Relaxed structures: WPtNi2Al4

A uniaxial stress strained WPtNi2Al4 along [11-20]. Positive strain is tensile. The atoms and the rest of the lattice relaxed, so that the only stress is the imposed one.

WPtNi2Al4 (R3m), relaxed in r2SCAN+rVV10:
{"group": "R3m", "cell": {"a": 4.188, "c": 20.868}, "sites": [["Al", "3a", 0, 0, 0.1275], ["Al", "3a", 0, 0, 0.3649], ["Al", "3a", 0, 0, 0.6249], ["Al", "3a", 0, 0, 0.8812], ["Ni", "3a", 0, 0, 0.0018], ["Ni", "3a", 0, 0, 0.2475], ["Pt", "3a", 0, 0, 0.503], ["W", "3a", 0, 0, 0.7491]]}

WPtNi2Al4 (R3m), +0.75% uniaxial strain along [11-20], relaxed in r2SCAN:
{"group": "Cm", "cell": {"a": 7.242, "b": 4.228, "c": 7.348, "beta": 108.67}, "sites": [["Al", "2a", 0.1252, 0.5, 0.8749], ["Al", "2a", 0.1274, 0, 0.3821], ["Al", "2a", 0.3656, 0, 0.0953], ["Al", "2a", 0.3806, 0.5, 0.6432], ["Ni", "2a", 0.0034, 0, 0.0054], ["Ni", "2a", 0.2463, 0, 0.7428], ["Pt", "2a", 0.0019, 0.5, 0.509], ["W", "2a", 0.2495, 0.5, 0.2472]]}

WPtNi2Al4 (R3m), +0.75% uniaxial strain along [11-20], relaxed in PBEsol:
{"group": "Cm", "cell": {"a": 7.235, "b": 4.224, "c": 7.333, "beta": 108.66}, "sites": [["Al", "2a", 0.1252, 0.5, 0.8749], ["Al", "2a", 0.1274, 0, 0.3821], ["Al", "2a", 0.3655, 0, 0.0947], ["Al", "2a", 0.3808, 0.5, 0.6439], ["Ni", "2a", 0.0043, 0, 0.008], ["Ni", "2a", 0.2456, 0, 0.741], ["Pt", "2a", 0.0015, 0.5, 0.5078], ["W", "2a", 0.2496, 0.5, 0.2475]]}

WPtNi2Al4 (R3m), +0.75% uniaxial strain along [11-20], relaxed in r2SCAN+rVV10:
{"group": "Cm", "cell": {"a": 7.227, "b": 4.219, "c": 7.33, "beta": 108.67}, "sites": [["Al", "2a", 0.1252, 0.5, 0.8749], ["Al", "2a", 0.1274, 0, 0.3822], ["Al", "2a", 0.3656, 0, 0.0953], ["Al", "2a", 0.3807, 0.5, 0.6435], ["Ni", "2a", 0.0034, 0, 0.0054], ["Ni", "2a", 0.2463, 0, 0.7427], ["Pt", "2a", 0.0018, 0.5, 0.5087], ["W", "2a", 0.2496, 0.5, 0.2474]]}

WPtNi2Al4 (R3m), +0.75% uniaxial strain along [11-20], relaxed in HSE06:
{"group": "Cm", "cell": {"a": 7.233, "b": 4.227, "c": 7.333, "beta": 108.3}, "sites": [["Al", "2a", 0.1257, 0.5, 0.8757], ["Al", "2a", 0.1273, 0, 0.3823], ["Al", "2a", 0.3668, 0, 0.0948], ["Al", "2a", 0.3792, 0.5, 0.6421], ["Ni", "2a", 0.0065, 0, 0.0079], ["Ni", "2a", 0.2432, 0, 0.7398], ["Pt", "2a", 0.0012, 0.5, 0.5104], ["W", "2a", 0.2501, 0.5, 0.247]]}

WPtNi2Al4 (R3m), +1.5% uniaxial strain along [11-20], relaxed in r2SCAN:
{"group": "Cm", "cell": {"a": 7.219, "b": 4.26, "c": 7.317, "beta": 108.24}, "sites": [["Al", "2a", 0.1254, 0.5, 0.8749], ["Al", "2a", 0.1274, 0, 0.3817], ["Al", "2a", 0.3662, 0, 0.096], ["Al", "2a", 0.3802, 0.5, 0.6429], ["Ni", "2a", 0.0047, 0, 0.0052], ["Ni", "2a", 0.2454, 0, 0.743], ["Pt", "2a", 0.0009, 0.5, 0.5088], ["W", "2a", 0.2499, 0.5, 0.2473]]}

WPtNi2Al4 (R3m), +1.5% uniaxial strain along [11-20], relaxed in PBEsol:
{"group": "Cm", "cell": {"a": 7.211, "b": 4.255, "c": 7.301, "beta": 108.21}, "sites": [["Al", "2a", 0.1253, 0.5, 0.8749], ["Al", "2a", 0.1274, 0, 0.3817], ["Al", "2a", 0.3661, 0, 0.0955], ["Al", "2a", 0.3804, 0.5, 0.6437], ["Ni", "2a", 0.0055, 0, 0.0077], ["Ni", "2a", 0.2446, 0, 0.7413], ["Pt", "2a", 0.0006, 0.5, 0.5076], ["W", "2a", 0.2501, 0.5, 0.2476]]}

WPtNi2Al4 (R3m), +1.5% uniaxial strain along [11-20], relaxed in r2SCAN+rVV10:
{"group": "Cm", "cell": {"a": 7.204, "b": 4.25, "c": 7.3, "beta": 108.24}, "sites": [["Al", "2a", 0.1253, 0.5, 0.8749], ["Al", "2a", 0.1274, 0, 0.3818], ["Al", "2a", 0.3662, 0, 0.096], ["Al", "2a", 0.3803, 0.5, 0.6432], ["Ni", "2a", 0.0047, 0, 0.0052], ["Ni", "2a", 0.2454, 0, 0.7429], ["Pt", "2a", 0.0008, 0.5, 0.5086], ["W", "2a", 0.2499, 0.5, 0.2475]]}

WPtNi2Al4 (R3m), +1.5% uniaxial strain along [11-20], relaxed in HSE06:
{"group": "Cm", "cell": {"a": 7.207, "b": 4.259, "c": 7.287, "beta": 107.55}, "sites": [["Al", "2a", 0.1262, 0.5, 0.8759], ["Al", "2a", 0.1269, 0, 0.3815], ["Al", "2a", 0.3688, 0, 0.0963], ["Al", "2a", 0.3778, 0.5, 0.6414], ["Ni", "2a", 0.0097, 0, 0.0064], ["Ni", "2a", 0.2407, 0, 0.7407], ["Pt", "2a", 0.4991, 0, 0.5106], ["W", "2a", 0.251, 0.5, 0.2472]]}

WPtNi2Al4 (R3m), +2.25% uniaxial strain along [11-20], relaxed in r2SCAN:
{"group": "Cm", "cell": {"a": 7.198, "b": 4.291, "c": 7.288, "beta": 107.85}, "sites": [["Al", "2a", 0.1255, 0.5, 0.8749], ["Al", "2a", 0.1274, 0, 0.3813], ["Al", "2a", 0.3665, 0, 0.0968], ["Al", "2a", 0.38, 0.5, 0.6426], ["Ni", "2a", 0.0056, 0, 0.0049], ["Ni", "2a", 0.2447, 0, 0.7433], ["Pt", "2a", 0.5, 0, 0.5087], ["W", "2a", 0.2502, 0.5, 0.2475]]}

WPtNi2Al4 (R3m), +2.25% uniaxial strain along [11-20], relaxed in PBEsol:
{"group": "Cm", "cell": {"a": 7.19, "b": 4.287, "c": 7.271, "beta": 107.8}, "sites": [["Al", "2a", 0.1254, 0.5, 0.8749], ["Al", "2a", 0.1275, 0, 0.3813], ["Al", "2a", 0.3666, 0, 0.0963], ["Al", "2a", 0.3801, 0.5, 0.6433], ["Ni", "2a", 0.0064, 0, 0.0073], ["Ni", "2a", 0.2439, 0, 0.7417], ["Pt", "2a", 0.4997, 0, 0.5075], ["W", "2a", 0.2504, 0.5, 0.2478]]}

WPtNi2Al4 (R3m), +2.25% uniaxial strain along [11-20], relaxed in r2SCAN+rVV10:
{"group": "Cm", "cell": {"a": 7.183, "b": 4.282, "c": 7.271, "beta": 107.86}, "sites": [["Al", "2a", 0.1255, 0.5, 0.8749], ["Al", "2a", 0.1274, 0, 0.3813], ["Al", "2a", 0.3665, 0, 0.0968], ["Al", "2a", 0.3801, 0.5, 0.6429], ["Ni", "2a", 0.0056, 0, 0.0049], ["Ni", "2a", 0.2447, 0, 0.7432], ["Pt", "2a", 0.4999, 0, 0.5085], ["W", "2a", 0.2503, 0.5, 0.2476]]}

WPtNi2Al4 (R3m), +2.25% uniaxial strain along [11-20], relaxed in HSE06:
{"group": "Cm", "cell": {"a": 7.189, "b": 4.29, "c": 7.262, "beta": 107.31}, "sites": [["Al", "2a", 0.1263, 0.5, 0.8759], ["Al", "2a", 0.1268, 0, 0.381], ["Al", "2a", 0.3689, 0, 0.0974], ["Al", "2a", 0.3779, 0.5, 0.6411], ["Ni", "2a", 0.01, 0, 0.0056], ["Ni", "2a", 0.2406, 0, 0.7413], ["Pt", "2a", 0.4984, 0, 0.5105], ["W", "2a", 0.2511, 0.5, 0.2473]]}

WPtNi2Al4 (R3m), +2.25% uniaxial strain along [11-20], other dimensions held, relaxed in r2SCAN:
{"group": "Cm", "cell": {"a": 7.269, "b": 4.291, "c": 7.382, "beta": 109.16}, "sites": [["Al", "2a", 0.1251, 0.5, 0.875], ["Al", "2a", 0.1277, 0, 0.3814], ["Al", "2a", 0.3644, 0, 0.0966], ["Al", "2a", 0.3816, 0.5, 0.6424], ["Ni", "2a", 0.002, 0, 0.0059], ["Ni", "2a", 0.2479, 0, 0.7427], ["Pt", "2a", 0.0024, 0.5, 0.5087], ["W", "2a", 0.249, 0.5, 0.2474]]}

WPtNi2Al4 (R3m), +2.25% uniaxial strain along [11-20], other dimensions held, relaxed in PBEsol:
{"group": "Cm", "cell": {"a": 7.262, "b": 4.287, "c": 7.367, "beta": 109.18}, "sites": [["Al", "2a", 0.125, 0.5, 0.8749], ["Al", "2a", 0.1277, 0, 0.3815], ["Al", "2a", 0.364, 0, 0.0959], ["Al", "2a", 0.382, 0.5, 0.6431], ["Ni", "2a", 0.0025, 0, 0.0087], ["Ni", "2a", 0.2476, 0, 0.7408], ["Pt", "2a", 0.0022, 0.5, 0.5074], ["W", "2a", 0.249, 0.5, 0.2477]]}

WPtNi2Al4 (R3m), +2.25% uniaxial strain along [11-20], other dimensions held, relaxed in r2SCAN+rVV10:
{"group": "Cm", "cell": {"a": 7.253, "b": 4.282, "c": 7.364, "beta": 109.17}, "sites": [["Al", "2a", 0.125, 0.5, 0.8749], ["Al", "2a", 0.1277, 0, 0.3815], ["Al", "2a", 0.3644, 0, 0.0965], ["Al", "2a", 0.3817, 0.5, 0.6427], ["Ni", "2a", 0.002, 0, 0.0059], ["Ni", "2a", 0.2479, 0, 0.7425], ["Pt", "2a", 0.0023, 0.5, 0.5084], ["W", "2a", 0.249, 0.5, 0.2476]]}

WPtNi2Al4 (R3m), +2.25% uniaxial strain along [11-20], other dimensions held, relaxed in HSE06:
{"group": "Cm", "cell": {"a": 7.267, "b": 4.29, "c": 7.381, "beta": 109.16}, "sites": [["Al", "2a", 0.1252, 0.5, 0.8757], ["Al", "2a", 0.1278, 0, 0.3815], ["Al", "2a", 0.3644, 0, 0.0962], ["Al", "2a", 0.3811, 0.5, 0.641], ["Ni", "2a", 0.0032, 0, 0.0088], ["Ni", "2a", 0.2466, 0, 0.7394], ["Pt", "2a", 0.0028, 0.5, 0.5102], ["W", "2a", 0.2489, 0.5, 0.2471]]}
